Crystal record: Sn3Si5 (C2/c)

This crystal was modelled from Ge3Si5 (C2/c; itself made from Si by substitution) by replacing Ge by Sn.

How was it computed?
PBE: plane-wave DFT (GPAW), gave the structure
PBE0: hybrid DFT (VASP), at the PBE geometry
PET-OMAD-S: machine-learned potential, relaxed for itself
PW91: plane-wave DFT (VASP), at the PBE geometry

Computing times, on virtual CPUs of a shared server
Method | k-points | One run
PBE (GPAW) | 5×5×5 | 4.7 min on 8 CPUs
PW91 (VASP) | 5×5×5 | not given
PBE0 (VASP) | 3×3×3 | not given
PET-OMAD-S | n/a | under 1 s on 1 CPU
One run is the wall time to compute the 16-atom cell from scratch, at fixed geometry with those k-points, plus any analysis of its bands, orbitals and charges, which differs between methods.

The PBE0 k-mesh misses a band edge, which was reached by a step of 0.14 eV along the PBE bands.

Where are the atoms?
Monoclinic, C2/c (No. 15), with a = 8.360 Å, b = 11.774 Å, c = 9.343 Å, β = 116.5°
Si 4e (0, 0.2010, 1/4), 8f (0.226, 0.3162, 0.235), 8f (0.112, 0.4364, 0.007)
Sn 8f (0.140, 0.0668, 0.499), 4e (0, 0.6928, 1/4)

What does the calculation predict?
Property | Method and value
Band gap (eV) | PBE gives 0.49, PBE0 gives 1.61, PW91 gives 0.49
Formation energy (eV/atom) | PBE gives 0.102, PET-OMAD-S gives 0.103
Volume per atom (Å³) | PBE gives 25.72, PET-OMAD-S gives 24.92
Bulk modulus (GPa) | PET-OMAD-S gives 63
Harmonic-mean electron mass (m_e) | PW91 gives 0.150
Harmonic-mean hole mass (m_e) | PBE gives 0.16, PW91 gives 0.16

In PBE the gap is indirect; the valence edge is mainly Si p and Sn p; the conduction edge is mainly Si s and Sn s.

What is known of its stability?
At 0 K, PET-OMAD-S finds no imaginary vibration in a supercell of 64 atoms. In PBE it is unstable against its elements.